Trigonal CoPdFe from first principles

This crystal was derived from CoPdNi (P-3m1; itself made from Ni by substitution) by replacing Ni by Fe.

Method
Structure relaxed by PBEsol in the program VASP. Also run on that structure: r2SCAN (VASP). Relaxed separately: the machine-learned potential MACE-MPA-0.

Computing times, on virtual CPUs of a shared server
Method | k-points | One run
PBEsol (VASP) | 17×17×3 | 77 s on 6 CPUs
r2SCAN (VASP) | 17×17×3 | 6.5 min on 6 CPUs
MACE-MPA-0 | n/a | under 1 s on 1 CPU
One run is the wall time to compute the 6-atom cell from scratch, at fixed geometry with those k-points, plus any analysis of its bands, orbitals and charges, which differs between methods.

The density of states is a broadened average over interpolated bands, and can be 20% or more from the value at the Fermi level itself. The spins were started parallel, and another order may lie lower.

Properties
Property | PBEsol | MACE-MPA-0 | r2SCAN
Formation energy (eV/atom) | 0.085 | 0.089 | n/a
Spin moment per atom (μB) | 1.56 | n/a | 1.69
Volume per atom (Å³) | 12.33 | 13.03 | n/a
Bulk modulus (GPa) | n/a | 164 | n/a
Density of states at E_F (states/eV per atom) | 0.93 | n/a | 0.67

It has no band gap in PBEsol, and the states at the Fermi level are mainly Co d and Fe d.

Stability
At 0 K, MACE-MPA-0 finds no imaginary vibration at the zone centre. In PBEsol it is unstable against its elements.

Structure
data_CoPdFe
_symmetry_space_group_name_H-M 'P-3m1'
_symmetry_Int_Tables_number 164
_cell_length_a 2.625
_cell_length_b 2.625
_cell_length_c 12.399
_cell_angle_alpha 90
_cell_angle_beta 90
_cell_angle_gamma 120
loop_
_atom_site_label
_atom_site_fract_x
_atom_site_fract_y
_atom_site_fract_z
Co1 0.3333 0.6667 0.1517
Fe1 0 0 0
Fe2 0 0 0.5
Pd1 0.6667 0.3333 0.3265